Computed properties of Cd4Zn4STe7 (Cm)

The starting structure is that of CdTe (F-43m), with 1/8 of the Te replaced by S and 1/2 of the Cd replaced by Zn in one ordered arrangement.

The geometry is from PBE (420 eV cutoff) under symmetry constraints. Values from the machine-learned potential MACE-MPA-0+D3(BJ) follow a separate relaxation.

Computing times, on virtual CPUs of a shared Intel Xeon (Granite Rapids) server
Method | k-points | One run
PBE | 6×6×6 | 2.9 min on 16 CPUs
MACE-MPA-0+D3(BJ) | n/a | under 1 s on 1 CPU
One run is the wall time to compute the 16-atom cell from scratch, at fixed geometry with those k-points, plus any analysis of its bands, orbitals and charges, which differs between methods.

Spin-orbit coupling is left out of the properties listed below, though the crystal holds Te. The formation energy's elemental references include the S8 molecule.

The crystal is monoclinic (Cm). Its primitive cell in extended XYZ format, in Å:
16
Lattice="0 -4.4538 0 6.0509 -2.227 7.5682 -8.8509 2.2269 7.5682" pbc="T T T"
S -0.942 -2.227 8.961
Zn -2.735 -4.454 15.04
Zn -1.423 -4.454 7.793
Zn -4.775 -2.227 5.706
Zn -1.884 -2.227 11.178
Cd 2.756 -4.454 5.669
Cd -0.788 -2.227 3.811
Cd 1.611 -2.227 9.407
Cd -5.439 0 9.416
Te -4.559 -2.227 10.886
Te 0.639 -2.227 1.313
Te 3.455 -2.227 7.217
Te -0.076 -4.454 5.443
Te -3.595 -2.227 3.349
Te -3.995 0 6.999
Te -1.351 -4.454 12.687

At 0 K, MACE-MPA-0+D3(BJ) finds no imaginary vibration in a supercell of 64 atoms.

Property | PBE | MACE-MPA-0+D3(BJ)
Band gap (eV) | 0.47 | n/a
Formation energy (eV/atom) | −0.459 | −0.384
Volume per atom (Å³) | 31.39 | 30.36
Bulk modulus (GPa) | n/a | 45
Harmonic-mean electron mass (m_e) | 0.065 | n/a
Harmonic-mean hole mass (m_e) | 0.16 | n/a

In PBE the gap is direct; the valence edge is mainly Te p; the conduction edge is mainly Zn s and Te s.